Relaxed structures: SrHfO3

In SrHfO3, one Sr atom in 8 was replaced by K, Y or Ba. All runs used one cell of 40 atoms, in which the atoms and the lattice relaxed.

SrHfO3 (Pnma), relaxed in r2SCAN+rVV10:
{"group": "Pnma", "cell": {"a": 5.78, "b": 8.141, "c": 5.753}, "sites": [["Hf", "4a", 0, 0, 0], ["O", "4c", 0.0152, 0.25, 0.9298], ["O", "8d", 0.2169, 0.0369, 0.2832], ["Sr", "4c", 0.0267, 0.75, 0.5057]]}

K substituting for Sr in SrHfO3 (Pnma), 1 in 8, spin-polarized, relaxed in r2SCAN:
40
Lattice="-5.8103 0 5.7936 5.7963 0 5.7795 -0.007 8.183 5.7865" pbc="T T T"
O -1.357 0.186 1.54
Hf 2.878 0.008 2.893
K 0.066 2.046 2.887
O -0.143 2.046 5.574
Hf -5.799 0.001 5.797
Sr -2.78 2.046 5.817
Sr 3.043 2.046 5.821
Hf -0.002 4.098 5.783
O 0.1 6.136 6.173
O -4.137 0.236 7.016
O -4.137 3.855 7.016
O 1.607 0.3 7.064
O 1.607 3.792 7.064
O 4.439 3.906 7.319
O -1.28 0.193 7.418
O -1.28 3.899 7.418
O -2.874 6.14 8.325
O 2.93 6.134 8.318
Sr 0.082 2.046 8.625
Hf 2.882 0.008 8.679
Hf -2.933 4.083 8.686
Hf 2.882 4.084 8.679
Sr -0.16 6.132 8.71
O -2.835 2.046 9.05
O 2.78 2.046 9.065
O 1.254 4.379 9.935
O -4.497 4.388 10
O 1.306 7.887 9.993
O -1.604 4.413 10.269
O 4.175 4.381 10.285
O -1.628 7.894 10.292
O 4.199 7.861 10.262
O -0.103 2.046 11.186
Hf -0.003 4.091 11.576
Sr -3.032 6.128 11.567
Sr 2.771 6.146 11.56
Hf -0.009 8.177 11.569
O 0.093 6.138 11.959
Sr -0.167 6.143 14.497
O 1.247 7.896 15.722

K substituting for Sr in SrHfO3 (Pnma), 1 in 8, spin-polarized, relaxed in PBEsol:
40
Lattice="-5.7901 0 5.7641 5.7764 0 5.7503 -0.0069 8.1447 5.7572" pbc="T T T"
O -1.344 0.209 1.539
Hf 2.867 0.008 2.879
K 0.08 2.036 2.871
O -0.147 2.036 5.523
Hf -5.779 0.001 5.767
Sr -2.747 2.036 5.794
Sr 3.053 2.036 5.8
Hf -0.001 4.08 5.754
O 0.111 6.109 6.171
O -4.106 0.251 6.964
O 1.613 0.319 7.017
O -4.106 3.821 6.964
O 1.613 3.753 7.017
O 4.432 3.864 7.29
O -1.262 0.212 7.393
O -1.262 3.861 7.393
O -2.845 6.112 8.257
O 2.939 6.105 8.25
Hf 2.87 0.007 8.635
Sr 0.097 2.036 8.572
Hf -2.923 4.064 8.643
Hf 2.87 4.065 8.635
Sr -0.183 6.102 8.671
O -2.836 2.036 9.035
O 2.755 2.036 9.047
O -4.494 4.397 9.936
O 1.237 4.383 9.872
O 1.289 7.82 9.93
O -1.609 4.415 10.227
O 4.15 4.375 10.244
O 4.175 7.802 10.22
O -1.634 7.842 10.251
O -0.112 2.036 11.103
Hf -0.003 4.072 11.517
Sr -3.041 6.102 11.502
Sr 2.743 6.115 11.495
Hf -0.008 8.137 11.511
O 0.105 6.108 11.928
Sr -0.19 6.115 14.428
O 1.23 7.835 15.629

K substituting for Sr in SrHfO3 (Pnma), 1 in 8, spin-polarized, relaxed in r2SCAN+rVV10:
40
Lattice="-5.793 0 5.779 5.7765 0 5.7624 -0.0082 8.1589 5.7707" pbc="T T T"
O -1.348 0.189 1.541
Hf 2.867 0.008 2.884
K 0.07 2.04 2.878
O -0.145 2.04 5.55
Hf -5.782 0.001 5.782
Sr -2.769 2.04 5.803
Sr 3.033 2.04 5.803
Hf -0.003 4.086 5.766
O 0.102 6.119 6.162
O -4.12 0.242 6.993
O 1.605 0.306 7.04
O -4.12 3.838 6.993
O 1.605 3.774 7.04
O 4.429 3.891 7.304
O -1.273 0.194 7.402
O -1.273 3.885 7.402
O -2.868 6.122 8.297
O 2.916 6.116 8.289
Sr 0.082 2.04 8.602
Hf 2.871 0.008 8.655
Hf -2.926 4.071 8.663
Hf 2.871 4.071 8.655
Sr -0.163 6.115 8.686
O -2.826 2.04 9.032
O 2.769 2.04 9.048
O 1.243 4.37 9.903
O -4.49 4.379 9.969
O 1.295 7.859 9.96
O -1.606 4.405 10.246
O 4.179 7.833 10.237
O 4.155 4.374 10.261
O -1.63 7.865 10.269
O -0.107 2.04 11.149
Hf -0.005 4.078 11.544
Sr -3.026 6.11 11.536
Sr 2.758 6.128 11.527
Hf -0.011 8.153 11.537
O 0.093 6.12 11.933
Sr -0.171 6.123 14.456
O 1.235 7.869 15.674

Y substituting for Sr in SrHfO3 (Pnma), 1 in 8, relaxed in r2SCAN:
40
Lattice="-5.7919 0 5.7254 5.7991 0 5.7327 0.0036 8.1453 5.729" pbc="T T T"
O -1.131 0.431 1.765
Y 0.317 2.036 2.775
Hf -2.879 0.013 2.874
O -0.072 2.036 5.076
Hf -0.004 0.001 5.703
Hf 5.795 0.015 5.74
Sr -2.709 2.036 5.737
Hf -0.004 4.072 5.703
Sr 3.079 2.036 5.764
O 0.073 6.112 6.122
O 1.668 0.287 6.938
O 1.668 3.786 6.938
O -4.186 0.392 7.009
O -4.186 3.68 7.009
O -1.242 0.371 7.353
O -1.242 3.702 7.353
O 4.668 3.642 7.498
O -2.763 6.107 8.175
O 3.033 6.111 8.179
Sr 0.224 2.036 8.583
Hf -2.879 4.075 8.589
Hf 2.92 4.06 8.606
Sr -0.154 6.098 8.624
O -3.157 2.036 9.011
O 2.764 2.036 8.996
O -4.575 4.368 9.772
O 1.259 4.363 9.843
O 1.22 7.85 9.776
O -1.68 4.318 10.271
O 4.115 4.386 10.266
O -1.681 7.832 10.263
O 4.115 7.9 10.274
O -0.096 2.036 11.051
Sr -3.087 6.102 11.407
Sr 2.709 6.116 11.41
Hf 0.003 4.058 11.466
O 0.076 6.106 11.851
Hf -2.875 8.143 14.318
Sr -0.151 6.12 14.353
O 1.262 7.855 15.572

Y substituting for Sr in SrHfO3 (Pnma), 1 in 8, relaxed in PBEsol:
40
Lattice="-5.7745 0 5.6939 5.7827 0 5.7022 0.0041 8.1075 5.6981" pbc="T T T"
O -1.12 0.438 1.764
Y 0.328 2.027 2.747
Hf -2.87 0.011 2.857
O -0.082 2.027 5.027
Hf -0.003 0.003 5.672
Hf 5.777 0.014 5.711
Sr -2.684 2.027 5.706
Sr 3.084 2.027 5.738
Hf -0.003 4.05 5.672
O 0.087 6.082 6.107
O 1.67 0.298 6.894
O 1.67 3.756 6.894
O -4.171 0.417 6.968
O -4.171 3.637 6.968
O -1.232 0.387 7.319
O -1.232 3.667 7.319
O 4.663 3.615 7.466
O -2.746 6.076 8.111
O 3.033 6.085 8.115
Hf -2.869 0 8.542
Sr 0.24 2.027 8.533
Hf -2.869 4.054 8.542
Hf 2.913 4.043 8.559
Sr -0.167 6.069 8.583
O -3.154 2.027 8.986
O 2.752 2.027 8.961
O -4.565 4.363 9.712
O 1.213 7.798 9.716
O 1.251 4.353 9.785
O -1.681 4.315 10.222
O 4.097 4.383 10.219
O -1.681 7.779 10.215
O 4.098 7.847 10.227
O -0.115 2.027 10.974
Sr -3.093 6.069 11.34
Sr 2.686 6.092 11.344
Hf 0.003 4.04 11.405
O 0.091 6.079 11.805
Sr -0.163 6.092 14.281
O 1.255 7.809 15.483

Y substituting for Sr in SrHfO3 (Pnma), 1 in 8, relaxed in r2SCAN+rVV10:
40
Lattice="-5.774 0 5.7102 5.7812 0 5.7174 0.0036 8.1243 5.7138" pbc="T T T"
O -1.123 0.431 1.764
Y 0.315 2.031 2.774
Hf -2.87 0.012 2.865
O -0.076 2.031 5.064
Hf -0.004 0.002 5.689
Hf 5.777 0.015 5.726
Sr -2.701 2.031 5.721
Sr 3.072 2.031 5.749
Hf -0.004 4.06 5.689
O 0.072 6.095 6.108
O 1.667 0.287 6.916
O 1.667 3.775 6.916
O -4.167 0.391 6.983
O -4.167 3.672 6.983
O -1.234 0.372 7.338
O -1.234 3.691 7.338
O 4.658 3.631 7.481
O -2.756 6.091 8.151
O 3.022 6.095 8.154
Sr 0.224 2.031 8.561
Hf -2.869 4.064 8.566
Hf 2.911 4.05 8.582
Sr -0.155 6.082 8.602
O -3.144 2.031 8.989
O 2.758 2.031 8.973
O -4.567 4.352 9.74
O 1.21 7.834 9.743
O 1.251 4.352 9.812
O -1.679 4.309 10.248
O 4.099 4.377 10.242
O -1.679 7.81 10.238
O 4.099 7.877 10.251
O -0.097 2.031 11.019
Hf 0.003 4.048 11.436
Sr -3.079 6.087 11.377
Sr 2.698 6.099 11.381
O 0.075 6.091 11.822
Sr -0.151 6.105 14.316
Hf -2.865 8.122 14.28
O 1.255 7.835 15.526

Ba substituting for Sr in SrHfO3 (Pnma), 1 in 8, relaxed in r2SCAN:
40
Lattice="-5.814 0 5.8004 5.8052 0 5.7915 -0.0044 8.1883 5.7959" pbc="T T T"
O -1.335 0.21 1.561
Ba 0.07 2.047 2.89
O -0.105 2.047 5.52
Sr -2.767 2.047 5.834
Sr 3.027 2.047 5.825
Hf 0 4.108 5.816
O 0.107 6.141 6.195
O -4.175 0.277 7.058
O 1.613 0.308 7.081
O -4.175 3.817 7.058
O 1.613 3.786 7.081
O -1.282 0.241 7.426
O -1.282 3.853 7.426
O 4.471 3.884 7.353
O -2.866 6.141 8.311
O 2.944 6.141 8.307
Sr 0.105 2.047 8.642
Hf -2.906 4.103 8.698
Hf 2.878 4.105 8.689
Sr -0.15 6.15 8.725
Hf 2.904 8.18 8.694
O -2.902 2.047 9.084
O 2.844 2.047 9.077
O -4.515 4.375 9.999
O 1.265 4.387 9.958
O 1.294 7.907 9.995
O -1.611 4.43 10.292
O 4.196 4.375 10.294
O -1.613 7.907 10.299
O 4.198 7.853 10.288
O -0.111 2.047 11.212
Hf -0.008 4.105 11.576
Sr -3.036 6.138 11.574
Sr 2.773 6.145 11.57
Hf -0.004 8.175 11.612
O 0.102 6.142 11.991
Sr -0.154 6.133 14.521
Hf 2.874 8.178 14.485
O 1.261 7.896 15.754
Hf -0.012 8.178 17.372

Ba substituting for Sr in SrHfO3 (Pnma), 1 in 8, relaxed in PBEsol:
40
Lattice="-5.7938 0 5.769 5.7857 0 5.7608 -0.0041 8.1496 5.7649" pbc="T T T"
O -1.317 0.233 1.565
Ba 0.086 2.037 2.871
O -0.114 2.037 5.465
Sr -2.735 2.037 5.809
Sr 3.039 2.037 5.801
Hf 0.001 4.089 5.785
O 0.118 6.112 6.19
O -4.148 0.294 7.007
O 1.622 0.328 7.029
O 1.622 3.747 7.029
O -4.148 3.781 7.007
O 4.469 3.842 7.326
O -1.265 0.265 7.4
O -1.265 3.81 7.4
O -2.833 6.112 8.24
O 2.956 6.112 8.236
Sr 0.126 2.037 8.591
Hf 2.869 4.085 8.643
Hf 2.892 8.142 8.647
Hf -2.897 4.083 8.651
Sr -0.174 6.121 8.684
O -2.912 2.037 9.061
O 2.826 2.037 9.056
O -4.515 4.378 9.931
O 1.248 4.39 9.89
O 1.275 7.846 9.927
O -1.619 4.426 10.25
O 4.171 7.798 10.246
O 4.17 4.372 10.252
O -1.62 7.852 10.256
O -0.118 2.037 11.126
Hf -0.006 4.085 11.513
Sr -3.047 6.11 11.505
Sr 2.743 6.114 11.501
Hf -0.003 8.135 11.55
O 0.114 6.112 11.954
Sr -0.178 6.103 14.449
Hf 2.865 8.14 14.408
O 1.244 7.834 15.655
Hf -0.01 8.14 17.278

Ba substituting for Sr in SrHfO3 (Pnma), 1 in 8, relaxed in r2SCAN+rVV10:
40
Lattice="-5.7962 0 5.7855 5.7864 0 5.7756 -0.0049 8.1643 5.7806" pbc="T T T"
O -1.327 0.212 1.561
Ba 0.071 2.041 2.882
O -0.106 2.041 5.501
Sr -2.755 2.041 5.819
Sr 3.019 2.041 5.809
Hf 0 4.096 5.8
O 0.108 6.123 6.185
O -4.158 0.281 7.035
O -4.158 3.801 7.035
O 1.612 0.313 7.057
O 1.612 3.769 7.057
O 4.459 3.871 7.337
O -1.274 0.244 7.411
O -1.274 3.838 7.411
O -2.857 6.123 8.284
O 2.934 6.123 8.279
Sr 0.106 2.041 8.62
Hf -2.898 4.091 8.675
Hf 2.868 4.092 8.666
Sr -0.153 6.133 8.702
Hf 2.894 8.156 8.67
O -2.893 2.041 9.066
O 2.834 2.041 9.059
O 1.255 4.378 9.926
O -4.507 4.367 9.969
O 1.285 7.879 9.964
O -1.612 4.421 10.269
O 4.178 4.366 10.271
O 4.18 7.825 10.264
O -1.613 7.881 10.276
O -0.112 2.041 11.177
Hf -0.008 4.092 11.545
Sr -3.03 6.12 11.544
Sr 2.762 6.126 11.539
Hf -0.005 8.15 11.581
O 0.103 6.123 11.965
Hf 2.863 8.154 14.446
Sr -0.158 6.114 14.482
O 1.25 7.868 15.707
Hf -0.013 8.154 17.325
